Relaxed structures: Sc3AgAl3Ge2

Films of Sc3AgAl3Ge2 with (10-10) faces were cut to different thicknesses. Each has the bulk's composition, and bare surfaces. Indices refer to the conventional cell of the ordered crystal (P-62m). The in-plane lattice was held at the bulk's, and all atoms relaxed.

Sc3AgAl3Ge2 (P-62m), relaxed in PBEsol:
{"group": "P-62m", "cell": {"a": 6.724, "c": 4.053}, "sites": [["Ag", "1a", 0, 0, 0], ["Al", "3g", 0, 0.7546, 0.5], ["Ge", "2d", "1/3", "2/3", 0.5], ["Sc", "3f", 0, 0.4181, 0]]}

Sc3AgAl3Ge2 (P-62m), relaxed in r2SCAN+D3(BJ):
{"group": "P-62m", "cell": {"a": 6.715, "c": 4.062}, "sites": [["Ag", "1a", 0, 0, 0], ["Al", "3g", 0, 0.755, 0.5], ["Ge", "2d", "1/3", "2/3", 0.5], ["Sc", "3f", 0, 0.418, 0]]}

The (10-10) surface of Sc3AgAl3Ge2 (P-62m), 5.8 Å film, relaxed in r2SCAN:
9
Lattice="4.0858 0 0 0 6.7575 0 0 0 17.8694" pbc="T T F"
Sc 0 1.858 6.623
Ge 2.043 0.057 6.908
Al 2.043 4.234 7.449
Al 2.043 1.701 8.935
Ag 0 3.411 8.935
Sc 0 6.239 8.935
Al 2.043 4.234 10.42
Ge 2.043 0.057 10.961
Sc 0 1.858 11.246

The (10-10) surface of Sc3AgAl3Ge2 (P-62m), 5.8 Å film, relaxed in PBEsol:
9
Lattice="4.0533 0 0 0 6.724 0 0 0 17.8694" pbc="T T F"
Sc 0 1.854 6.642
Ge 2.027 0.058 6.913
Al 2.027 4.213 7.442
Al 2.027 1.685 8.935
Ag 0 3.394 8.935
Sc 0 6.205 8.935
Al 2.027 4.213 10.428
Ge 2.027 0.058 10.957
Sc 0 1.854 11.228

The (10-10) surface of Sc3AgAl3Ge2 (P-62m), 5.8 Å film, relaxed in r2SCAN+D3(BJ):
9
Lattice="4.0616 0 0 0 6.7152 0 0 0 17.8694" pbc="T T F"
Sc 0 1.855 6.616
Ge 2.031 0.053 6.909
Al 2.031 4.205 7.443
Al 2.031 1.688 8.935
Ag 0 3.387 8.935
Sc 0 6.201 8.935
Al 2.031 4.205 10.426
Ge 2.031 0.053 10.961
Sc 0 1.855 11.253

The (10-10) surface of Sc3AgAl3Ge2 (P-62m), 11.7 Å film, relaxed in r2SCAN:
18
Lattice="4.0858 0 0 0 6.7575 0 0 0 23.6977" pbc="T T F"
Sc 0 1.894 6.633
Ge 2.043 0.074 6.937
Al 2.043 4.207 7.377
Al 2.043 1.718 8.945
Sc 0 6.22 8.909
Ag 0 3.396 8.978
Al 2.043 4.203 10.336
Ge 2.043 0.004 10.884
Sc 0 1.935 11.403
Sc 0 5.313 12.295
Ge 2.043 3.383 12.813
Al 2.043 0.824 13.362
Ag 0 0.018 14.72
Sc 0 2.842 14.789
Al 2.043 5.097 14.753
Al 2.043 0.828 16.321
Ge 2.043 3.453 16.761
Sc 0 5.273 17.065

The (10-10) surface of Sc3AgAl3Ge2 (P-62m), 11.7 Å film, relaxed in PBEsol:
18
Lattice="4.0533 0 0 0 6.724 0 0 0 23.6977" pbc="T T F"
Sc 0 1.88 6.662
Ge 2.027 0.068 6.96
Al 2.027 4.179 7.377
Sc 0 6.193 8.93
Al 2.027 1.706 8.953
Ag 0 3.379 8.989
Al 2.027 4.191 10.346
Ge 2.027 0.008 10.891
Sc 0 1.928 11.405
Sc 0 5.29 12.292
Ge 2.027 3.37 12.806
Al 2.027 0.829 13.352
Ag 0 0.017 14.709
Al 2.027 5.068 14.744
Sc 0 2.831 14.768
Al 2.027 0.817 16.321
Ge 2.027 3.43 16.738
Sc 0 5.242 17.036

The (10-10) surface of Sc3AgAl3Ge2 (P-62m), 11.7 Å film, relaxed in r2SCAN+D3(BJ):
18
Lattice="4.0616 0 0 0 6.7152 0 0 0 23.6977" pbc="T T F"
Sc 0 1.892 6.637
Ge 2.031 0.07 6.946
Al 2.031 4.182 7.384
Sc 0 6.184 8.917
Al 2.031 1.705 8.953
Ag 0 3.373 8.99
Al 2.031 4.174 10.345
Ge 2.031 0.001 10.886
Sc 0 1.921 11.407
Sc 0 5.279 12.291
Ge 2.031 3.359 12.812
Al 2.031 0.816 13.352
Ag 0 0.016 14.708
Al 2.031 5.063 14.745
Sc 0 2.827 14.78
Al 2.031 0.824 16.313
Ge 2.031 3.428 16.752
Sc 0 5.249 17.061

The (10-10) surface of Sc3AgAl3Ge2 (P-62m), 17.5 Å film, relaxed in r2SCAN:
27
Lattice="4.0858 0 0 0 6.7575 0 0 0 29.5261" pbc="T T F"
Sc 0 1.919 6.633
Ge 2.043 0.102 6.929
Al 2.043 4.238 7.388
Al 2.043 1.736 8.946
Sc 0 6.236 8.893
Ag 0 3.416 8.975
Al 2.043 4.223 10.341
Ge 2.043 0.007 10.879
Sc 0 1.948 11.389
Sc 0 5.304 12.317
Ge 2.043 3.344 12.811
Al 2.043 0.793 13.346
Sc 0 2.783 14.763
Al 2.043 5.063 14.763
Ag 0 6.712 14.763
Al 2.043 0.793 16.18
Ge 2.043 3.344 16.715
Sc 0 5.304 17.209
Sc 0 1.948 18.137
Ge 2.043 0.007 18.647
Al 2.043 4.223 19.185
Al 2.043 1.736 20.581
Ag 0 3.416 20.552
Sc 0 6.236 20.633
Al 2.043 4.238 22.138
Ge 2.043 0.102 22.597
Sc 0 1.919 22.894

The (10-10) surface of Sc3AgAl3Ge2 (P-62m), 17.5 Å film, relaxed in PBEsol:
27
Lattice="4.0533 0 0 0 6.724 0 0 0 29.5261" pbc="T T F"
Sc 0 1.905 6.676
Ge 2.027 0.093 6.964
Al 2.027 4.207 7.401
Sc 0 6.209 8.925
Al 2.027 1.724 8.966
Ag 0 3.4 9.003
Al 2.027 4.207 10.367
Ge 2.027 0.009 10.896
Sc 0 1.936 11.404
Sc 0 5.28 12.325
Ge 2.027 3.33 12.819
Al 2.027 0.796 13.347
Sc 0 2.78 14.763
Al 2.027 5.037 14.763
Ag 0 6.683 14.763
Al 2.027 0.796 16.179
Ge 2.027 3.33 16.707
Sc 0 5.28 17.201
Sc 0 1.936 18.122
Ge 2.027 0.009 18.63
Al 2.027 4.207 19.159
Ag 0 3.4 20.523
Al 2.027 1.724 20.56
Sc 0 6.209 20.601
Al 2.027 4.207 22.125
Ge 2.027 0.093 22.562
Sc 0 1.905 22.85

The (10-10) surface of Sc3AgAl3Ge2 (P-62m), 17.5 Å film, relaxed in r2SCAN+D3(BJ):
27
Lattice="4.0616 0 0 0 6.7152 0 0 0 29.5261" pbc="T T F"
Sc 0 1.915 6.653
Ge 2.031 0.096 6.955
Al 2.031 4.21 7.408
Sc 0 6.202 8.919
Al 2.031 1.723 8.969
Ag 0 3.394 9.002
Al 2.031 4.194 10.366
Ge 2.031 0.005 10.896
Sc 0 1.934 11.408
Sc 0 5.272 12.327
Ge 2.031 3.324 12.822
Al 2.031 0.788 13.351
Sc 0 2.77 14.763
Al 2.031 5.03 14.763
Ag 0 6.671 14.763
Al 2.031 0.788 16.175
Ge 2.031 3.324 16.704
Sc 0 5.272 17.199
Sc 0 1.934 18.118
Ge 2.031 0.005 18.63
Al 2.031 4.194 19.16
Ag 0 3.394 20.524
Al 2.031 1.723 20.557
Sc 0 6.202 20.607
Al 2.031 4.21 22.118
Ge 2.031 0.096 22.571
Sc 0 1.915 22.873
